Crystal record: ScCoB2 (Amm2)

ScCoB2 was built from ScCoC2 (Amm2) by replacing C by B.

Our DFT code relaxed the cell in PBEsol, with our DFT code's soft PAW datasets, plane waves to 420 eV, Gaussian smearing of 0.1 eV. A copy was also relaxed with the hybrid HSE06 (our DFT code) and the machine-learned potential MACE-MPA-0.

Computing times, on virtual CPUs of a shared AMD EPYC server
Method | k-points | One run
PBEsol (our DFT code) | 12×11×11 | 32 s on 1 CPU
r2SCAN (our DFT code) | 12×11×11 | 28 s on 1 CPU
TASK (VASP) | 12×11×11 | not given
HSE06 (our DFT code) | 11×10×10 | 51 s on 4 CPUs
RPA@r2SCAN (VASP) | n/a | not given
MACE-MPA-0 | n/a | under 1 s on 1 CPU
PBEsol+DMFT (w2dynamics) | 18×16×16 | not given
One run is the wall time to compute the 4-atom cell from scratch, at fixed geometry with those k-points, plus any analysis of its bands, orbitals and charges, which differs between methods. The RPA's time for a cell covers about twenty starts of its program, on the primitive cell and several k-meshes, which count as one run. DMFT's k-points and times are for primitive cells, which can have fewer atoms, and one run covers its bands and all the iterations of its loop.

A machine-learned potential finds that this structure, once disturbed, distorts and gains at least 112 meV per atom. The properties listed below are for a state with no moment on Co. HSE06 tends to make a metal's bands too wide and its moments too large, so a GGA is often nearer to measurement. The density of states is a broadened average over interpolated bands, and can be 20% or more from the value at the Fermi level itself.

The crystal is orthorhombic (Amm2). Its primitive cell in JSON:
{"lattice_angstrom": [[3.1376, 0.0, 0.0], [0.0, 2.4063, 2.9407], [0.0, -2.4063, 2.9407]], "species": ["B", "B", "Sc", "Co"], "fractional": [[0.5, 0.1321, 0.4756], [0.5, 0.4756, 0.1321], [0.0, 0.0043, 0.0043], [0.5, 0.617, 0.617]]}

At 0 K, PBEsol finds no imaginary vibration at the zone centre, though MACE-MPA-0 finds it unstable, with imaginary vibration in a supercell of 64 atoms (down to 91i cm⁻¹). The RPA's numerical error is about 5 meV per atom in a crystal with a clear gap and 15 in one without, or at times three times that, so it doesn't resolve smaller differences. Its formation energies count from magnetic elements whose own energies can be 0.1 to 0.2 eV per atom off. In RPA@r2SCAN (VASP), at the PBEsol geometry and so with some strain energy, this crystal's formation energy from the elements is −0.260 eV/atom.

Property | Method and value
Formation energy (eV/atom) | PBEsol gives −0.324, HSE06 gives −0.162, MACE-MPA-0 gives −0.327
Volume per atom (Å³) | PBEsol gives 11.10, HSE06 gives 11.64, MACE-MPA-0 gives 11.63
Bulk modulus (GPa) | PBEsol gives 147, HSE06 gives 158, MACE-MPA-0 gives 132
Density of states within 0.4 eV of E_F (states/eV per atom) | PBEsol gives 0.68, HSE06 gives 0.26
Shear modulus (GPa) | PBEsol gives 73, HSE06 gives 74, MACE-MPA-0 gives 66

It has no band gap in PBEsol. It has none in HSE06 either. The hybrid HISS in our DFT code has no result, as it relaxes the crystal to another structure. Dynamical mean-field theory (PBEsol+DMFT in w2dynamics; U = 7.3 eV and J = 0.88 eV on Co d) describes the paramagnet at 600 K. Such results depend on U and J. The paramagnet is a Fermi liquid. It has a mass enhancement of 1.2 and no large unscreened d moment.